Relaxed structures: SrMg2FeH8

In SrMg2FeH8, one Mg atom in 6 was replaced by Ga or Bi. All runs used one cell of 36 atoms, in which the atoms and the lattice relaxed.

Ga substituting for Mg in SrMg2FeH8 (P-3m1), 1 in 6, spin-polarized, relaxed in PBE (VASP):
{"group": "R3", "cell": {"a": 7.698, "c": 19.922}, "sites": [["Fe", "9b", 0.0102, 0.6669, 0.335], ["Ga", "3a", 0, 0, 0.7063], ["H", "3a", 0, 0, 0.1377], ["H", "3a", 0, 0, 0.4711], ["H", "3a", 0, 0, 0.7935], ["H", "9b", 0.0035, 0.3292, 0.8625], ["H", "9b", 0.0038, 0.8281, 0.2873], ["H", "9b", 0.011, 0.5084, 0.0504], ["H", "9b", 0.1576, 0.6669, 0.2802], ["H", "9b", 0.1583, 0.8249, 0.0468], ["H", "9b", 0.1603, 0.6695, 0.6204], ["H", "9b", 0.1692, 0.8247, 0.7169], ["Mg", "3a", 0, 0, 0.0415], ["Mg", "3a", 0, 0, 0.3748], ["Mg", "9b", 0.0009, 0.3322, 0.6256], ["Sr", "9b", 0.0042, 0.6706, 0.1665]]}

Bi substituting for Mg in SrMg2FeH8 (P-3m1), 1 in 6, spin-polarized, relaxed in PBE (VASP):
{"group": "R3", "cell": {"a": 7.867, "c": 20.217}, "sites": [["Bi", "3a", 0, 0, 0.6195], ["Fe", "9b", 0.0002, 0.6655, 0.6672], ["H", "3a", 0, 0, 0.1976], ["H", "3a", 0, 0, 0.5016], ["H", "3a", 0, 0, 0.8639], ["H", "9b", 0.0007, 0.8125, 0.7205], ["H", "9b", 0.0047, 0.8301, 0.0474], ["H", "9b", 0.0061, 0.3351, 0.8032], ["H", "9b", 0.0311, 0.5246, 0.953], ["H", "9b", 0.1619, 0.6712, 0.0482], ["H", "9b", 0.1652, 0.8314, 0.9556], ["H", "9b", 0.1731, 0.809, 0.6192], ["Mg", "3a", 0, 0, 0.2934], ["Mg", "3a", 0, 0, 0.9593], ["Mg", "9b", 0.0046, 0.3356, 0.0425], ["Sr", "9b", 0.0081, 0.6726, 0.8315]]}
